Relaxed structures: TlCdBr3

Films of TlCdBr3 with (010) faces were cut to different thicknesses. Each has the bulk's composition, and bare surfaces. The in-plane lattice was held at the bulk's, and all atoms relaxed.

TlCdBr3 (Pnma), relaxed in PBEsol:
{"group": "Pnma", "cell": {"a": 9.333, "b": 4.098, "c": 15.218}, "sites": [["Br", "4c", 0.0229, 0.75, 0.395], ["Br", "4c", 0.163, 0.75, 0.9925], ["Br", "4c", 0.2116, 0.25, 0.2148], ["Cd", "4c", 0.1678, 0.75, 0.5557], ["Tl", "4c", 0.0587, 0.25, 0.8233]]}

The (010) surface of TlCdBr3 (Pnma), 4.1 Å film, relaxed in PBEsol:
20
Lattice="15.2176 0 0 0 9.3327 0 0 0 15.0491" pbc="T T F"
Br 7.485 3.469 5.848
Br 0.124 8.136 5.848
Br 14.002 3.919 6.187
Br 8.824 8.586 6.187
Br 2.893 2.205 6.505
Br 4.716 6.871 6.505
Tl 12.835 0.592 7.171
Tl 9.991 5.259 7.171
Cd 8.408 1.595 7.35
Cd 14.418 6.262 7.35
Cd 0.799 3.071 7.699
Cd 6.809 7.737 7.699
Tl 5.226 4.074 7.878
Tl 2.382 8.74 7.878
Br 10.502 2.462 8.544
Br 12.324 7.128 8.544
Br 6.393 0.747 8.862
Br 1.215 5.413 8.862
Br 15.094 1.197 9.202
Br 7.733 5.863 9.202

The (010) surface of TlCdBr3 (Pnma), 4.1 Å film, relaxed in r2SCAN:
20
Lattice="15.4911 0 0 0 9.517 0 0 0 15.0491" pbc="T T F"
Br 7.566 3.519 5.874
Br 0.179 8.277 5.874
Br 14.256 4.026 6.177
Br 8.981 8.785 6.177
Br 2.921 2.267 6.533
Br 4.824 7.026 6.533
Tl 13.036 0.579 7.112
Tl 10.2 5.337 7.112
Cd 8.532 1.626 7.354
Cd 14.705 6.384 7.354
Cd 0.786 3.133 7.695
Cd 6.96 7.891 7.695
Tl 5.291 4.18 7.937
Tl 2.455 8.939 7.937
Br 10.667 2.491 8.517
Br 12.57 7.25 8.517
Br 6.51 0.732 8.872
Br 1.235 5.491 8.872
Br 15.312 1.24 9.175
Br 7.925 5.998 9.175

The (010) surface of TlCdBr3 (Pnma), 6.1 Å film, relaxed in PBEsol:
30
Lattice="15.2176 0 0 0 9.3327 0 0 0 17.0981" pbc="T T F"
Br 13.389 3.318 5.182
Br 9.438 7.984 5.182
Br 7.723 3.419 6.215
Br 15.103 8.085 6.215
Tl 12.283 0.356 6.267
Tl 10.544 5.023 6.267
Br 2.617 2.321 6.388
Br 4.992 6.987 6.388
Cd 0.229 3.072 6.609
Cd 7.38 7.738 6.609
Tl 2.36 0.038 8.549
Br 6.975 0.305 8.549
Br 14.468 1.422 8.549
Br 10.987 2.534 8.549
Cd 8.373 2.615 8.549
Tl 5.249 4.704 8.549
Br 0.634 4.971 8.549
Br 8.359 6.088 8.549
Br 11.839 7.201 8.549
Cd 14.453 7.281 8.549
Cd 0.229 3.072 10.489
Cd 7.38 7.738 10.489
Br 2.617 2.321 10.71
Br 4.992 6.987 10.71
Tl 12.283 0.356 10.831
Tl 10.544 5.023 10.831
Br 7.723 3.419 10.883
Br 15.103 8.085 10.883
Br 13.389 3.318 11.916
Br 9.438 7.984 11.916

The (010) surface of TlCdBr3 (Pnma), 6.1 Å film, relaxed in r2SCAN:
30
Lattice="15.4911 0 0 0 9.517 0 0 0 17.0981" pbc="T T F"
Br 13.726 3.404 5.183
Br 9.511 8.163 5.183
Tl 12.534 0.413 6.223
Br 7.871 3.454 6.197
Tl 10.702 5.171 6.223
Br 15.366 8.213 6.197
Br 2.717 2.364 6.408
Br 5.029 7.123 6.408
Cd 0.309 3.126 6.61
Cd 7.436 7.884 6.61
Br 7.08 0.318 8.549
Br 14.778 1.46 8.549
Br 11.158 2.592 8.549
Cd 8.52 2.651 8.549
Tl 5.224 4.731 8.549
Br 0.665 5.076 8.549
Br 8.458 6.218 8.549
Br 12.079 7.35 8.549
Cd 14.717 7.41 8.549
Tl 2.521 9.489 8.549
Cd 0.309 3.126 10.488
Cd 7.436 7.884 10.488
Br 2.717 2.364 10.69
Br 5.029 7.123 10.69
Tl 12.534 0.413 10.876
Br 7.871 3.454 10.901
Tl 10.702 5.171 10.876
Br 15.366 8.213 10.901
Br 13.726 3.404 11.915
Br 9.511 8.163 11.915
